HfSn2S2Te2Se2 (C2/m)

HfSn2S2Te2Se2 was modelled from TiSn2S2Se4 (C2/m; itself made from SnSe2 by substitution) by replacing 50% of the Se by Te in an ordered pattern, then replacing Ti by Hf.

How was it computed?
rev-vdW-DF2: plane-wave DFT (VASP), gave the structure

Computing times, on virtual CPUs of a shared AMD EPYC server
Method | k-points | One run
rev-vdW-DF2 (VASP) | 8×8×4 | 2.7 min on 8 CPUs
r2SCAN+D3(BJ) (VASP) | 8×8×4 | 6 min on 4 CPUs
HSE06+D3(BJ) (VASP) | 5×5×2 | 27 min on 16 CPUs
One run is the wall time to compute the 9-atom cell from scratch, at fixed geometry with those k-points, plus any analysis of its bands, orbitals and charges, which differs between methods.

The formation energy's elemental references include the S8 molecule. The density of states is a broadened average over interpolated bands, and can be 20% or more from the value at the Fermi level itself.

Where are the atoms?
The crystal is monoclinic (C2/m). Its primitive cell in POSCAR format:
HfSn2S2Te2Se2
1.0
-3.7421 0 0
1.8711 1.8478 -6.8365
0 -9.796 0.2684
S Hf Te Se Sn
2 1 2 2 2
Direct
0.7999 0.5998 0.3765
0.2001 0.4002 0.6235
0.5 0 0
0.501 0.0019 0.2985
0.499 0.9981 0.7015
0.8591 0.7183 0.9532
0.1409 0.2817 0.0468
0.1688 0.3375 0.3401
0.8312 0.6625 0.6599

What does the calculation predict?
Property | rev-vdW-DF2
Formation energy (eV/atom) | −0.562
Volume per atom (Å³) | 27.64
Density of states at E_F (states/eV per atom) | 0.27

It has no band gap in rev-vdW-DF2.